Magnetic moments of Gd2CrSbO7 (Imma)

The starting structure is Materials Project mp-1224730.

Method
VASP relaxed the atoms and the lattice in PBE+U, with PBE PAW potentials (O, Cr_pv, Sb, Gd), a 520 eV cutoff, Gaussian smearing of 0.05 eV, U = 3.7 eV on Cr d, U = 6 eV on Gd f and 4×4×4 k-points along the computed cell's own vectors. The spins are collinear and spin–orbit coupling is left out, so no moment has an orbital part. An atom's moment is the part within a sphere round it, so the atoms' moments needn't add up to the cell's. In a test, such moments on V to Ni lay typically 0.2 to 0.4 μB from measured ordered moments. In a test, a search of spin orders like the one below ended with antiparallel spins for three in four known antiferromagnets, and with parallel ones for seven in eight ferromagnets.

Computing times, on virtual CPUs of a shared Intel Xeon server
Method | k-points | Work | Runs | Total CPU time
PBE+U (VASP) | 4×4×4 | 1 cell of 22 atoms, relaxed | 4 | 17 h
A total includes any relaxation, mostly from another method's geometry, and further runs for band edges, spin states, other properties or references, whose cells and meshes can differ.

The PBE+U formation energy is against the pure elements, each relaxed by the same method but with no U on Cr. It includes the fitted corrections of Wang et al. (2021) that the Materials Project uses: −0.687 eV for each O and −1.999 eV for each Cr. In a test on known compounds, such values lay typically 0.05 eV per atom from measured enthalpies, and over 0.18 in one case of ten. It doesn't show whether the crystal is stable against other compounds.

Structure
The crystal is orthorhombic (Imma). Its 22-atom cell in POSCAR format:
Gd2CrSbO7
1.0
-3.6648 3.6992 5.1796
3.6648 -3.6992 5.1796
3.6648 3.6992 -5.1796
O Cr Sb Gd
14 2 2 4
Direct
0.9119 0.1619 0.75
0.3295 0.5795 0.75
0.9131 0.577 0.7419
0.3352 0.1713 0.7581
0.9131 0.1713 0.3361
0.3352 0.577 0.1639
0.0881 0.8381 0.25
0.6705 0.4205 0.25
0.0869 0.423 0.2581
0.6648 0.8287 0.2419
0.0869 0.8287 0.6639
0.6648 0.423 0.8361
0.6226 0.8726 0.75
0.3774 0.1274 0.25
0 0.5 0
0 0 0.5
0 0.5 0.5
0.5 0.5 0
0.5 0 0
0.5 0.5 0.5
0.5 0 0.5
0 0 0

Spin moments in μB, in the same order of atoms:
PBE+U: −0.04 −0.01 −0.02 −0.02 −0.02 −0.02 −0.04 −0.01 −0.02 −0.02 −0.02 −0.02 −0.03 −0.03 2.96 2.96 0.01 0.01 6.84 6.84 6.84 6.84

Results
Property | Method and value
Net spin moment of the 22-atom cell | PBE+U gives 34.00 μB
Formation energy | PBE+U gives −2.996 eV/atom
Volume | PBE+U gives 12.77 Å³ per atom

In PBE+U the state given has parallel spins, and a gap at the computed k-points. Its spins started with sizes of 4 μB on Cr and 7 μB on Gd. The crystal was first relaxed from a start with parallel spins, and two other patterns of signs were then tried at that geometry. The first state is the one given. The nearest other had antiparallel spins that don't cancel, with a net moment of 20.00 μB for this cell, and lay within 1 meV per atom of Cr or Gd of it, above or below. So small a difference leaves the true order open. The relaxation kept the symmetry of the atoms and their starting spins. Any distortions of under 0.02 Å were then averaged out.

Experiment
The measured saturation moment per atom is 1.527 μB at 2 K (Silva et al., 2026; on samples of about this composition whose sites are disordered; it includes the orbital moment), while PBE+U gives 1.55 μB.